Relaxed structures: Tl2MnSnCl6

Films of Tl2MnSnCl6 with (11-20) faces were cut to different thicknesses. Each has the bulk's composition, and bare surfaces. Indices refer to the conventional cell of the ordered crystal (R-3). The in-plane lattice was held at the bulk's, and all atoms relaxed.

Tl2MnSnCl6 (R-3), spin-polarized, not the ground state, relaxed in r2SCAN:
{"group": "R-3", "cell": {"a": 7.508, "c": 17.52}, "sites": [["Cl", "18f", 0.0268, 0.4415, 0.7493], ["Mn", "3a", 0, 0, 0], ["Sn", "3b", 0, 0, 0.5], ["Tl", "6c", 0, 0, 0.2361]]}

Tl2MnSnCl6 (R-3), spin-polarized, not the ground state, relaxed in HSE06:
{"group": "R-3", "cell": {"a": 7.548, "c": 17.832}, "sites": [["Cl", "18f", 0.0256, 0.4429, 0.7493], ["Mn", "3a", 0, 0, 0], ["Sn", "3b", 0, 0, 0.5], ["Tl", "6c", 0, 0, 0.2334]]}

The (11-20) surface of Tl2MnSnCl6 (R-3), 3.7 Å film, spin-polarized, not the ground state, relaxed in r2SCAN:
10
Lattice="7.2737 0.0006 0 -0.4786 10.4431 0 0 0 16.4868" pbc="T T F"
Cl 1.297 0.12 6.928
Cl 5.471 4.983 7.258
Cl 3.461 7.729 7.742
Tl 6.758 7.864 7.976
Sn 3.637 0 8.243
Mn 3.398 5.222 8.243
Tl 0.037 2.58 8.511
Cl 3.334 2.715 8.745
Cl 1.324 5.461 9.229
Cl 5.498 10.323 9.559

The (11-20) surface of Tl2MnSnCl6 (R-3), 3.7 Å film, spin-polarized, not the ground state, relaxed in PBEsol:
10
Lattice="7.1834 0 0 -0.4735 10.3141 0 0 0 16.4868" pbc="T T F"
Cl 1.262 0.09 6.935
Cl 5.403 4.905 7.298
Cl 3.457 7.626 7.75
Tl 6.632 7.778 8.003
Sn 3.592 0 8.243
Mn 3.355 5.157 8.243
Tl 0.077 2.536 8.484
Cl 3.253 2.688 8.737
Cl 1.306 5.409 9.189
Cl 5.448 10.224 9.552

The (11-20) surface of Tl2MnSnCl6 (R-3), 3.7 Å film, spin-polarized, not the ground state, relaxed in HSE06:
10
Lattice="7.3694 0.0424 0 -0.4249 10.5415 0 0 0 16.4868" pbc="T T F"
Cl 1.338 0.087 6.949
Cl 5.563 5.057 7.275
Cl 3.578 7.832 7.796
Tl 6.864 7.976 7.983
Sn 3.685 0.021 8.243
Mn 3.472 5.292 8.243
Tl 0.081 2.607 8.504
Cl 3.367 2.752 8.691
Cl 1.381 5.526 9.212
Cl 5.607 10.497 9.538

The (11-20) surface of Tl2MnSnCl6 (R-3), 7.4 Å film, spin-polarized, not the ground state, relaxed in r2SCAN:
20
Lattice="7.2737 0.0006 0 -0.4786 10.4431 0 0 0 20.195" pbc="T T F"
Cl 1.003 0.156 6.679
Cl 6.027 5.229 7.026
Sn 3.292 0.206 7.633
Cl 3.127 3.023 8.083
Cl 2.987 7.38 8.084
Mn 4.07 5.273 8.285
Tl -0.064 2.7 8.595
Tl -0.211 7.768 8.729
Cl 5.311 10.412 9.682
Cl 2.234 0.011 9.9
Cl 1.163 5.21 10.295
Cl 4.882 5.253 10.513
Tl 3.13 7.897 11.466
Tl 3.462 2.522 11.6
Mn 6.122 10.392 11.91
Cl 0.271 2.198 12.112
Cl -0.068 8.284 12.111
Sn 0.105 5.016 12.562
Cl 4.166 10.437 13.169
Cl 2.394 5.066 13.516

The (11-20) surface of Tl2MnSnCl6 (R-3), 7.4 Å film, spin-polarized, not the ground state, relaxed in PBEsol:
20
Lattice="7.1834 0 0 -0.4735 10.3141 0 0 0 20.195" pbc="T T F"
Cl 0.551 10.256 6.753
Cl 5.949 5.135 7.107
Sn 3.319 0.006 7.746
Cl 3.004 7.337 8.091
Cl 3.154 2.983 8.21
Mn 4.031 5.202 8.355
Tl 0.048 2.585 8.62
Tl -0.188 7.666 8.683
Cl 5.263 10.201 9.634
Cl 1.718 10.293 9.991
Cl 1.164 5.178 10.204
Cl 4.802 5.27 10.561
Tl 3.069 7.805 11.512
Tl 3.307 2.572 11.575
Mn 6.034 10.27 11.84
Cl 0.201 2.174 11.985
Cl -0.123 8.135 12.104
Sn 0.036 5.151 12.449
Cl 4.589 0.022 13.088
Cl 2.331 5.215 13.442

The (11-20) surface of Tl2MnSnCl6 (R-3), 11.1 Å film, spin-polarized, not the ground state, relaxed in r2SCAN:
30
Lattice="7.2737 0.0006 0 -0.4786 10.4431 0 0 0 23.9032" pbc="T T F"
Cl 0.418 10.358 6.802
Cl 5.211 5.08 7.098
Cl 2.992 7.682 7.775
Sn 2.664 10.348 7.885
Tl 6.938 2.691 8.332
Tl 6.323 7.749 8.331
Mn 3.338 5.267 8.535
Cl 2.888 2.826 8.572
Cl 1 5.488 9.43
Cl 1.463 10.09 10.176
Cl 5.063 10.105 10.264
Cl 4.557 5.637 10.612
Cl -0.113 2.465 11.468
Tl 3.492 2.208 11.707
Mn 0 0 11.952
Sn -0.239 5.222 11.952
Tl 3.303 8.235 12.197
Cl -0.366 7.978 12.435
Cl 2.238 4.807 13.291
Cl 1.732 0.338 13.639
Cl 5.332 0.354 13.728
Cl 5.795 4.955 14.473
Cl 3.907 7.618 15.331
Mn 3.457 5.177 15.368
Tl 0.472 2.695 15.572
Tl -0.143 7.752 15.571
Sn 4.131 0.096 16.018
Cl 3.803 2.761 16.129
Cl 1.584 5.364 16.805
Cl 6.377 0.086 17.102

The (11-20) surface of Tl2MnSnCl6 (R-3), 11.1 Å film, spin-polarized, not the ground state, relaxed in HSE06:
30
Lattice="7.3694 0.0424 0 -0.4249 10.5415 0 0 0 23.9032" pbc="T T F"
Cl 0.576 10.463 6.719
Cl 5.312 5.183 7.034
Cl 3.071 7.779 7.634
Sn 2.772 10.412 7.877
Tl 7.177 2.865 8.173
Tl 6.475 7.832 8.155
Cl 2.98 2.929 8.493
Mn 3.438 5.357 8.517
Cl 1.085 5.615 9.439
Cl 1.561 10.166 10.15
Cl 5.236 10.074 10.304
Cl 4.69 5.805 10.581
Cl 7.135 2.546 11.325
Tl 3.541 2.249 11.67
Mn 0 0 11.952
Sn -0.212 5.271 11.952
Tl 3.404 8.335 12.234
Cl -0.191 8.038 12.578
Cl 2.255 4.779 13.322
Cl 1.709 0.51 13.599
Cl 5.384 0.418 13.754
Cl 5.86 4.969 14.464
Mn 3.506 5.227 15.386
Cl 3.964 7.655 15.41
Tl 0.47 2.752 15.749
Tl -0.232 7.719 15.73
Sn 4.173 0.172 16.027
Cl 3.873 2.805 16.269
Cl 1.633 5.401 16.869
Cl 6.369 0.121 17.185

The (11-20) surface of Tl2MnSnCl6 (R-3), 14.8 Å film, spin-polarized, not the ground state, relaxed in r2SCAN:
40
Lattice="7.2737 0.0006 0 -0.4786 10.4431 0 0 0 27.6115" pbc="T T F"
Cl 4.941 5.229 6.941
Cl 0.247 10.393 7.01
Sn 3.021 0.005 8.034
Tl 6.422 2.675 8.276
Tl 6.245 7.734 8.432
Mn 3.217 5.24 8.528
Cl 2.974 7.742 8.479
Cl 3.136 2.731 8.687
Cl 0.836 5.201 9.008
Cl 5.036 10.3 10.151
Cl 1.422 10.295 10.379
Cl 4.564 5.392 10.622
Cl 7.094 2.604 11.458
Tl 3.36 2.482 11.918
Sn -0.213 5.242 11.89
Tl 3.403 8.199 11.892
Mn 7.129 0.082 11.969
Cl 6.604 8.097 12.421
Cl 5.155 0.452 13.614
Cl 1.485 0.486 13.805
Cl 1.912 4.736 13.806
Cl 5.516 4.771 13.998
Cl 3.589 7.569 15.19
Mn 3.542 5.14 15.643
Tl 0.038 2.74 15.694
Tl 6.79 7.467 15.72
Sn 3.132 10.423 15.722
Cl 3.577 2.619 16.153
Cl 5.628 10.273 16.99
Cl 1.497 5.37 17.232
Cl 5.157 5.366 17.46
Cl 2.562 0.021 18.603
Cl 0.262 2.491 18.925
Cl -0.055 7.923 19.132
Mn -0.298 10.425 19.083
Tl 3.947 7.932 19.179
Tl 4.249 2.548 19.336
Sn 0.377 5.216 19.577
Cl 2.672 5.272 20.601
Cl 5.251 10.436 20.67

The (11-20) surface of Tl2MnSnCl6 (R-3), 14.8 Å film, spin-polarized, not the ground state, relaxed in PBEsol:
40
Lattice="7.1834 0 0 -0.4735 10.3141 0 0 0 27.6115" pbc="T T F"
Cl 0.381 10.287 6.97
Cl 5.095 5.088 7.182
Sn 3.119 0.082 8.088
Cl 3.129 7.68 8.301
Tl 6.819 2.704 8.374
Tl 6.291 7.749 8.391
Cl 2.878 2.8 8.653
Mn 3.311 5.241 8.652
Cl 0.975 5.387 9.341
Cl 5.068 10.19 10.097
Cl 1.444 10.14 10.393
Cl 4.46 5.355 10.768
Cl -0.082 2.574 11.452
Tl 3.244 2.476 11.89
Tl 3.458 8.192 11.888
Mn 7.07 0.114 11.957
Sn -0.208 5.23 11.977
Cl 6.585 8.031 12.448
Cl 5.117 0.483 13.477
Cl 1.479 0.528 13.777
Cl 1.876 4.629 13.834
Cl 5.421 4.674 14.134
Cl 3.48 7.441 15.163
Sn 3.09 10.242 15.634
Tl 0.111 2.681 15.722
Mn 3.468 5.043 15.655
Tl 6.606 7.279 15.723
Cl 3.437 2.583 16.16
Cl 5.605 10.116 16.843
Cl 1.438 5.331 17.218
Cl 4.997 5.281 17.514
Cl 1.906 10.084 18.27
Cl 0.477 2.357 18.959
Mn -0.43 10.23 18.96
Tl 3.72 2.453 19.237
Tl 3.774 7.722 19.22
Cl -0.248 7.791 19.31
Sn 0.236 5.075 19.524
Cl 5.443 0.069 20.429
Cl 2.5 5.184 20.641

The (11-20) surface of Tl2MnSnCl6 (R-3), 14.8 Å film, spin-polarized, not the ground state, relaxed in HSE06:
40
Lattice="7.3694 0.0424 0 -0.4249 10.5415 0 0 0 27.6115" pbc="T T F"
Cl 5.042 5.252 6.841
Cl 0.422 10.512 6.922
Sn 2.677 10.545 8.016
Tl 6.391 7.792 8.133
Tl 6.59 2.793 8.189
Cl 3.107 7.822 8.29
Mn 3.313 5.297 8.468
Cl 3.257 2.782 8.614
Cl 0.928 5.293 9.018
Cl 5.285 10.324 10.094
Cl 1.578 10.398 10.361
Cl 4.681 5.475 10.564
Cl 7.182 2.65 11.425
Mn 7.272 0.084 11.95
Tl 3.397 2.529 11.887
Sn 7.148 5.297 11.91
Tl 3.611 8.297 11.855
Cl 6.836 8.188 12.463
Cl 5.235 0.472 13.583
Cl 1.521 0.526 13.806
Cl 1.951 4.766 13.805
Cl 5.607 4.863 14.028
Cl 3.581 7.688 15.148
Sn 3.694 0.037 15.702
Tl 0.075 2.763 15.724
Mn 3.57 5.25 15.662
Tl 6.806 7.579 15.757
Cl 3.66 2.684 16.186
Cl 5.735 10.401 17.047
Cl 1.47 5.435 17.25
Cl 5.132 5.552 17.518
Cl 2.119 10.54 18.594
Cl 0.215 2.51 18.998
Mn -0.266 10.536 19.143
Cl -0.06 8.012 19.322
Tl 4.252 2.542 19.422
Tl 4.026 8.083 19.479
Sn 0.37 5.288 19.595
Cl 2.626 5.321 20.69
Cl 5.799 0.082 20.77
